Relaxed structures: Mn3Al

Biaxial strain was applied to Mn3Al in the (001) plane. Positive strain is tensile. The atoms and the rest of the lattice relaxed, so that the only stress is the imposed one.

Mn3Al (I4/mmm), spin-polarized, relaxed in PBEsol (Quantum ESPRESSO):
{"group": "I4/mmm", "cell": {"a": 3.752, "c": 6.799}, "sites": [["Al", "2a", 0, 0, 0], ["Mn", "2b", 0, 0, 0.5], ["Mn", "4d", 0, 0.5, 0.25]]}

Mn3Al (I4/mmm), spin-polarized, relaxed in optB86b-vdW (VASP):
{"group": "I4/mmm", "cell": {"a": 3.767, "c": 6.822}, "sites": [["Al", "2a", 0, 0, 0], ["Mn", "2b", 0, 0, 0.5], ["Mn", "4d", 0, 0.5, 0.25]]}

Mn3Al (I4/mmm), spin-polarized, relaxed in r2SCAN (VASP):
{"group": "I4/mmm", "cell": {"a": 3.839, "c": 7.259}, "sites": [["Al", "2a", 0, 0, 0], ["Mn", "2b", 0, 0, 0.5], ["Mn", "4d", 0, 0.5, 0.25]]}

Mn3Al (I4/mmm), -2% biaxial strain in the (001) plane, spin-polarized, relaxed in PBEsol (Quantum ESPRESSO):
{"group": "I4/mmm", "cell": {"a": 3.677, "c": 7.012}, "sites": [["Al", "2a", 0, 0, 0], ["Mn", "2b", 0, 0, 0.5], ["Mn", "4d", 0, 0.5, 0.25]]}

Mn3Al (I4/mmm), -2% biaxial strain in the (001) plane, spin-polarized, relaxed in optB86b-vdW (VASP):
{"group": "I4/mmm", "cell": {"a": 3.691, "c": 7.034}, "sites": [["Al", "2a", 0, 0, 0], ["Mn", "2b", 0, 0, 0.5], ["Mn", "4d", 0, 0.5, 0.25]]}

Mn3Al (I4/mmm), -2% biaxial strain in the (001) plane, spin-polarized, relaxed in r2SCAN (VASP):
{"group": "I4/mmm", "cell": {"a": 3.762, "c": 7.394}, "sites": [["Al", "2a", 0, 0, 0], ["Mn", "2b", 0, 0, 0.5], ["Mn", "4d", 0, 0.5, 0.25]]}

Mn3Al (I4/mmm), -1% biaxial strain in the (001) plane, spin-polarized, relaxed in PBEsol (Quantum ESPRESSO):
{"group": "I4/mmm", "cell": {"a": 3.714, "c": 6.91}, "sites": [["Al", "2a", 0, 0, 0], ["Mn", "2b", 0, 0, 0.5], ["Mn", "4d", 0, 0.5, 0.25]]}

Mn3Al (I4/mmm), -1% biaxial strain in the (001) plane, spin-polarized, relaxed in optB86b-vdW (VASP):
{"group": "I4/mmm", "cell": {"a": 3.729, "c": 6.93}, "sites": [["Al", "2a", 0, 0, 0], ["Mn", "2b", 0, 0, 0.5], ["Mn", "4d", 0, 0.5, 0.25]]}

Mn3Al (I4/mmm), -1% biaxial strain in the (001) plane, spin-polarized, relaxed in r2SCAN (VASP):
{"group": "I4/mmm", "cell": {"a": 3.8, "c": 7.328}, "sites": [["Al", "2a", 0, 0, 0], ["Mn", "2b", 0, 0, 0.5], ["Mn", "4d", 0, 0.5, 0.25]]}

Mn3Al (I4/mmm), +1% biaxial strain in the (001) plane, spin-polarized, relaxed in PBEsol (Quantum ESPRESSO):
{"group": "I4/mmm", "cell": {"a": 3.789, "c": 6.685}, "sites": [["Al", "2a", 0, 0, 0], ["Mn", "2b", 0, 0, 0.5], ["Mn", "4d", 0, 0.5, 0.25]]}

Mn3Al (I4/mmm), +1% biaxial strain in the (001) plane, spin-polarized, relaxed in optB86b-vdW (VASP):
{"group": "I4/mmm", "cell": {"a": 3.804, "c": 6.707}, "sites": [["Al", "2a", 0, 0, 0], ["Mn", "2b", 0, 0, 0.5], ["Mn", "4d", 0, 0.5, 0.25]]}

Mn3Al (I4/mmm), +1% biaxial strain in the (001) plane, spin-polarized, relaxed in r2SCAN (VASP) (doubtful):
{"group": "I4/mmm", "cell": {"a": 3.877, "c": 7.189}, "sites": [["Al", "2a", 0, 0, 0], ["Mn", "2b", 0, 0, 0.5], ["Mn", "4d", 0, 0.5, 0.25]]}

Mn3Al (I4/mmm), +2% biaxial strain in the (001) plane, spin-polarized, relaxed in PBEsol (Quantum ESPRESSO) (doubtful):
{"group": "I4/mmm", "cell": {"a": 3.827, "c": 6.567}, "sites": [["Al", "2a", 0, 0, 0], ["Mn", "2b", 0, 0, 0.5], ["Mn", "4d", 0, 0.5, 0.25]]}

Mn3Al (I4/mmm), +2% biaxial strain in the (001) plane, spin-polarized, relaxed in optB86b-vdW (VASP):
{"group": "I4/mmm", "cell": {"a": 3.842, "c": 6.585}, "sites": [["Al", "2a", 0, 0, 0], ["Mn", "2b", 0, 0, 0.5], ["Mn", "4d", 0, 0.5, 0.25]]}

Mn3Al (I4/mmm), +2% biaxial strain in the (001) plane, spin-polarized, relaxed in r2SCAN (VASP) (doubtful):
{"group": "I4/mmm", "cell": {"a": 3.916, "c": 7.121}, "sites": [["Al", "2a", 0, 0, 0], ["Mn", "2b", 0, 0, 0.5], ["Mn", "4d", 0, 0.5, 0.25]]}

Mn3Al (I4/mmm), +2% biaxial strain in the (001) plane, other dimensions held, spin-polarized, relaxed in PBEsol (Quantum ESPRESSO):
{"group": "I4/mmm", "cell": {"a": 3.827, "c": 6.799}, "sites": [["Al", "2a", 0, 0, 0], ["Mn", "2b", 0, 0, 0.5], ["Mn", "4d", 0, 0.5, 0.25]]}

Mn3Al (I4/mmm), +2% biaxial strain in the (001) plane, other dimensions held, spin-polarized, relaxed in optB86b-vdW (VASP):
{"group": "I4/mmm", "cell": {"a": 3.842, "c": 6.822}, "sites": [["Al", "2a", 0, 0, 0], ["Mn", "2b", 0, 0, 0.5], ["Mn", "4d", 0, 0.5, 0.25]]}

Mn3Al (I4/mmm), +2% biaxial strain in the (001) plane, other dimensions held, spin-polarized, relaxed in r2SCAN (VASP) (doubtful):
{"group": "I4/mmm", "cell": {"a": 3.916, "c": 7.259}, "sites": [["Al", "2a", 0, 0, 0], ["Mn", "2b", 0, 0, 0.5], ["Mn", "4d", 0, 0.5, 0.25]]}
